Relaxed structures: BeP2

In BeP2, one Be atom in 8 (site 2 of 2) was replaced by Li or Mg. All runs used one cell of 24 atoms, in which the atoms and the lattice relaxed.

BeP2 (C2/c), relaxed in r2SCAN:
{"group": "C2/c", "cell": {"a": 10.048, "b": 10.047, "c": 7.917, "beta": 108.44}, "sites": [["Be", "8f", 0.0836, 0.1865, 0.5768], ["Be", "8f", 0.1703, 0.4394, 0.9267], ["P", "4e", 0, 0.0668, 0.75], ["P", "4e", 0, 0.4421, 0.25], ["P", "8f", 0.0806, 0.312, 0.0794], ["P", "8f", 0.1659, 0.0641, 0.416], ["P", "8f", 0.2465, 0.3122, 0.7532]]}

Li substituting for Be (site 2 of 2) in BeP2 (C2/c), 1 in 8, relaxed in r2SCAN:
24
Lattice="5.0496 -5.0553 -0.0018 4.9869 4.9925 -0.0074 -2.5132 0.0115 7.6992" pbc="T T T"
Be 3.129 0.598 0.556
Be 5.641 3.109 0.561
P 8.188 0.649 0.745
P 5.579 -1.98 0.752
P 1.899 1.849 1.931
P 4.383 4.335 1.892
P 4.368 -0.625 1.965
P 6.85 1.866 1.962
P 0.618 0.594 3.225
Be 3.126 3.155 3.218
P 3.138 -1.9 3.296
Be 5.657 0.58 3.291
Be 4.436 -3.207 4.419
Be 1.852 -0.619 4.432
P 4.361 1.895 4.444
P 6.94 -0.694 4.468
P 5.669 -1.983 5.69
P 3.085 0.62 5.677
P 3.17 -4.378 5.779
P 0.675 -1.88 5.767
P -0.633 -0.641 7.047
P 1.891 1.875 7.011
Be 1.867 -3.171 7.083
Li 4.389 -0.661 7.066

Li substituting for Be (site 2 of 2) in BeP2 (C2/c), 1 in 8, relaxed in PBEsol:
24
Lattice="5.0175 -5.0244 -0.0029 4.9525 4.9594 -0.0079 -2.4978 0.0125 7.6558" pbc="T T T"
Be 3.11 0.594 0.556
Be 5.603 3.085 0.559
P 5.543 -1.967 0.738
P 8.132 0.645 0.731
P 1.899 1.836 1.92
P 4.354 4.293 1.877
P 4.337 -0.609 1.955
P 6.79 1.855 1.951
P 0.614 0.588 3.214
Be 3.104 3.135 3.195
P 3.115 -1.887 3.287
Be 5.618 0.575 3.27
Be 4.404 -3.191 4.389
P 6.894 -0.69 4.432
Be 1.838 -0.618 4.41
P 4.332 1.883 4.407
P 3.067 0.603 5.646
P 3.149 -4.339 5.745
P 5.617 -1.972 5.655
P 0.681 -1.867 5.735
Be 1.856 -3.15 7.04
Li 4.362 -0.658 7.029
P -0.63 -0.635 7.016
P 1.876 1.861 6.979

Mg substituting for Be (site 2 of 2) in BeP2 (C2/c), 1 in 8, relaxed in r2SCAN:
24
Lattice="5.1058 -5.1089 0.0025 5.0926 5.0957 -0.0038 -2.5476 -0.0014 7.6415" pbc="T T T"
Be 3.173 0.614 0.553
Be 5.751 3.192 0.558
P 5.621 -2.028 0.773
P 8.364 0.748 0.775
P 1.935 1.879 1.938
P 4.478 4.427 1.888
P 4.433 -0.615 1.969
P 6.975 1.941 1.977
P 0.629 0.589 3.191
Be 3.207 3.228 3.193
P 3.18 -1.906 3.278
Be 5.755 0.616 3.274
Be 4.484 -3.257 4.371
P 7.074 -0.656 4.418
Be 1.862 -0.632 4.391
P 4.461 1.966 4.388
P 5.812 -2.031 5.595
P 3.099 0.698 5.578
P 3.194 -4.437 5.748
P 0.676 -1.917 5.736
P -0.644 -0.657 7.001
Mg 4.466 -0.644 7.033
P 1.937 1.913 6.969
Be 1.888 -3.209 7.086

Mg substituting for Be (site 2 of 2) in BeP2 (C2/c), 1 in 8, relaxed in PBEsol:
24
Lattice="5.0764 -5.0812 0.0022 5.0638 5.0686 -0.0046 -2.534 -0.0019 7.5951" pbc="T T T"
Be 3.158 0.612 0.553
Be 5.717 3.172 0.555
P 5.585 -2.023 0.768
P 8.317 0.756 0.766
P 1.937 1.866 1.932
P 4.453 4.394 1.87
P 4.405 -0.6 1.96
P 6.921 1.936 1.969
P 0.626 0.579 3.181
Be 3.191 3.211 3.165
P 3.159 -1.892 3.273
Be 5.721 0.612 3.252
Be 4.453 -3.244 4.342
P 4.439 1.959 4.348
P 7.035 -0.651 4.378
Be 1.848 -0.632 4.371
P 5.774 -2.028 5.549
P 3.077 0.691 5.534
P 3.175 -4.403 5.714
P 0.682 -1.906 5.704
P 1.924 1.9 6.936
Be 1.878 -3.191 7.034
P -0.641 -0.652 6.97
Mg 4.441 -0.642 6.989
